Crystal record: Li2HfCoP2 (P-4m2)

Li2HfCoP2 was modelled from Li2MnCoP2 (P-4m2; itself made from LiFeAs by substitution) by replacing Mn by Hf.

We optimised the atoms and lattice with plane-wave PBE in VASP, keeping the symmetry. We then ran SCAN (GPAW) on the result. For comparison we relaxed it with the machine-learned potential PET-OMat-S and AM05 (Quantum ESPRESSO).

Computing times, on virtual CPUs of a shared server
Method | k-points | One run
PBE (VASP) | 9×9×6 | not given
AM05 (Quantum ESPRESSO) | 9×9×6 | 2.2 min on 6 CPUs
SCAN (GPAW) | 9×9×6 | not given
PET-OMat-S | n/a | under 1 s on 1 CPU
One run is the wall time to compute the 6-atom cell from scratch, at fixed geometry with those k-points, plus any analysis of its bands, orbitals and charges, which differs between methods.

The density of states is a broadened average over interpolated bands, and can be 20% or more from the value at the Fermi level itself. The formation energy's elemental references include orthorhombic P. Bulk Li2HfCoP2 was computed with parallel spins. At its relaxed geometry under PBE, the lower of two antiparallel starts ends within 15 meV per magnetic atom, so the true order is left open.

Property | Method and value
Formation energy (eV/atom) | PBE gives −0.712, PET-OMat-S gives −0.695
Spin moment per atom (μB) | PBE gives 0.16, SCAN gives 0.17, AM05 gives 0.08
Volume per atom (Å³) | PBE gives 16.26, PET-OMat-S gives 16.11, AM05 gives 15.65
Bulk modulus (GPa) | PET-OMat-S gives 61
Density of states at E_F (states/eV per atom) | PBE gives 0.34, SCAN gives 0.24, AM05 gives 0.39

It has no band gap in PBE, and the states at the Fermi level are mainly Co d.

At 0 K, PET-OMat-S finds no imaginary vibration in a supercell of 48 atoms.

The crystal is tetragonal (P-4m2). Its primitive cell in fractional coordinates:
a, b, c = 3.864, 3.864, 6.536 Å; α, β, γ = 90°, 90°, 90°
Li 0.5 0 0.8612
Li 0 0.5 0.1388
P 0.5 0 0.255
P 0 0.5 0.745
Hf 0 0 0.5
Co 0.5 0.5 0.5